Computed properties of CaY3Al8 (R3m)

The starting structure is a calculated one from the Alexandria database (agm003585281).

Structure relaxed by r2SCAN in the program VASP. Also run on that structure: the hybrid HSE06 (VASP). Relaxed separately: PBEsol (VASP) and the machine-learned potential MACE-MPA-0.

Computing times, on virtual CPUs of a shared Intel Xeon server
Method | k-points | One run
r2SCAN (VASP) | 6×6×6 | not given
r2SCAN (GPAW) | 6×6×6 | 7.8 min on 8 CPUs
PBEsol (VASP) | 6×6×6 | not given
TASK (VASP) | 6×6×6 | not given
r2SCAN+rVV10 (VASP) | 6×6×6 | not given
HSE06 (VASP) | 6×6×6 | not given
MACE-MPA-0 | n/a | under 1 s on 1 CPU
One run is the wall time to compute the 12-atom cell from scratch, at fixed geometry with those k-points, plus any analysis of its bands, orbitals and charges, which differs between methods. HSE06 (VASP) takes its exact exchange from every second k-point along each axis.

HSE06 tends to make a metal's bands too wide and its moments too large, so a GGA is often nearer to measurement. The density of states is a broadened average over interpolated bands, and can be 20% or more from the value at the Fermi level itself. The k-mesh alone can make changes of about 3% in the density of states, so its trend here is hardly resolved.

Property | Method and value
Formation energy (eV/atom) | r2SCAN gives −0.526, PBEsol gives −0.490, MACE-MPA-0 gives −0.475
Volume per atom (Å³) | r2SCAN gives 20.36, PBEsol gives 20.03, MACE-MPA-0 gives 20.51
Bulk modulus (GPa) | MACE-MPA-0 gives 69
Density of states within 0.4 eV of E_F (states/eV per atom) | r2SCAN gives 0.50, HSE06 gives 0.42, PBEsol gives 0.54

It has no band gap in r2SCAN. It has none in HSE06 either.

At 0 K, MACE-MPA-0 finds no imaginary vibration in a supercell of 48 atoms.

{"space_group": "R3m (No. 160, hexagonal axes)", "abc_angstrom": [5.575, 5.575, 27.221], "angles": [90, 90, 120], "sites": [["Al", "3a", 0, 0, 0.3123], ["Al", "3a", 0, 0, 0.8121], ["Al", "9b", 0.0011, 0.5005, 0.0632], ["Al", "9b", 0.3317, 0.1659, 0.2279], ["Ca", "3a", 0, 0, 0.9997], ["Y", "3a", 0, 0, 0.1241], ["Y", "3a", 0, 0, 0.4995], ["Y", "3a", 0, 0, 0.6255]]}